Relaxed structures: BaTiO3

One point defect at a time was put into BaTiO3: O vacancy (next to 1 Ti); Ti vacancy; H interstitial. The perfect cell has 30 atoms. Its lattice was held, and the atoms relaxed.

A neutral Ti vacancy in BaTiO3 (Pm), 30-atom cell, spin-polarized, relaxed in PBEsol (VASP):
29
Lattice="3.9543 0 5.6723 3.9543 0 -5.6723 0 8.482 2.8362" pbc="T T T"
O 4.082 0 -2.862
Ba 3.872 2.713 -2.866
O 3.947 5.583 -2.858
O 5.931 1.438 -1.478
O 1.977 1.524 -1.269
Ba 3.955 0 -0.026
Ti 1.977 2.824 -0.032
O 3.947 2.898 -0.032
Ti 5.931 2.881 -0.031
Ba 3.872 5.769 -0.022
O 5.931 1.546 1.215
O 5.931 4.249 1.33
O 1.977 1.441 1.413
O 5.931 7.041 1.369
O 1.977 4.234 1.451
O 1.977 6.936 1.568
Ti 1.977 0 2.811
O 3.826 0 2.81
Ba 4.036 2.713 2.806
Ti 1.977 5.602 2.816
O 3.961 5.583 2.815
Ti 5.931 5.657 2.816
O 5.931 6.958 4.051
O 1.977 4.24 4.227
O 5.931 4.241 4.227
O 1.977 7.044 4.261
Ba 3.954 0 5.646
O 3.962 2.898 5.64
Ba 4.037 5.769 5.65

A neutral H interstitial in BaTiO3 (Pm), 30-atom cell, relaxed in PBEsol (VASP):
31
Lattice="3.9543 0 5.6723 3.9543 0 -5.6723 0 8.482 2.8362" pbc="T T T"
Ba 3.979 2.888 -2.962
Ti 5.868 0.002 -2.869
O 3.921 5.617 -2.907
O 3.881 0.041 -2.816
H 2.895 1.18 -1.699
O 1.953 1.375 -1.476
O 5.913 1.375 -1.475
Ti 5.895 2.742 -0.072
O 3.916 2.765 -0.085
Ba 3.94 5.614 -0.056
Ti 1.963 2.894 0.019
O 5.89 1.351 1.34
O 1.94 7.023 1.341
O 1.949 1.387 1.382
O 1.963 4.211 1.357
O 5.896 4.192 1.357
O 5.89 7.03 1.369
Ti 5.91 5.569 2.722
Ba 3.943 2.791 2.784
O 3.921 5.622 2.789
Ti 1.955 5.656 2.825
Ba 3.949 8.371 2.855
O 1.944 4.205 4.185
O 5.91 4.205 4.204
O 1.915 7.044 4.202
O 5.913 7.014 4.19
Ti 5.846 8.302 5.512
O 3.946 2.778 5.602
Ba 3.894 5.598 5.611
O 3.926 8.428 5.615
Ba 3.937 8.442 8.447
